Orthorhombic SrPbZr2Se6 from first principles

This crystal was modelled from SrZrSe3 (Pnma) by replacing 50% of the Sr by Pb in an ordered pattern.

Method
Structure relaxed by r2SCAN in the program VASP. Also run on that structure: the hybrid HSE06 (VASP). Relaxed separately: PBEsol (VASP) and the machine-learned potential SevenNet-l3i5.

Computing times, on virtual CPUs of a shared Intel Xeon server
Method | k-points | One run
r2SCAN (VASP) | 2×5×2 | not given
r2SCAN (GPAW) | 2×5×2 | 34 min on 8 CPUs
PBEsol (VASP) | 2×5×2 | not given
TASK (VASP) | 2×5×2 | not given
HSE06 (VASP) | 1×3×1 | not given
sX-LDA (VASP) | 1×3×1 | not given
SevenNet-l3i5 | n/a | under 1 s on 1 CPU
One run is the wall time to compute the 20-atom cell from scratch, at fixed geometry with those k-points, plus any analysis of its bands, orbitals and charges, which differs between methods.

Spin-orbit coupling is left out of the properties listed below, though the crystal holds Pb.

Properties
Property | Method and value
Band gap (eV) | r2SCAN gives 0.77, HSE06 gives 1.20, PBEsol gives 0.18
Formation energy (eV/atom) | r2SCAN gives −1.527, PBEsol gives −1.295, SevenNet-l3i5 gives −1.291
Volume per atom (Å³) | r2SCAN gives 26.57, PBEsol gives 24.98, SevenNet-l3i5 gives 26.67
Harmonic-mean electron mass (m_e) | r2SCAN gives 0.649
Harmonic-mean hole mass (m_e) | r2SCAN gives 0.50

In r2SCAN the gap is direct; the valence edge is mainly Se p; the conduction edge is mainly Zr d. mBJ in the program VASP has no result, as it failed a test of convergence.

Structure
Orthorhombic, Pmn21 (No. 31), with a = 3.975 Å, b = 9.217 Å, c = 14.505 Å
Se 2a (0, 0.964, 0.2176), 2a (0, 0.470, 0.2826), 2a (0, 0.089, 0.4847), 2a (0, 0.587, 0.0139), 2a (0, 0.235, 0.8933), 2a (0, 0.740, 0.6084)
Pb 2a (0, 0.761, 0.8201)
Sr 2a (0, 0.288, 0.6737)
Zr 2a (0, 0.069, 0.0554), 2a (0, 0.590, 0.4502)

Sr has 8 Se at 3.12 to 3.38 Å; Zr has 6 Se at 2.55 to 2.80 Å; Pb has 8 Se at 2.96 to 3.55 Å.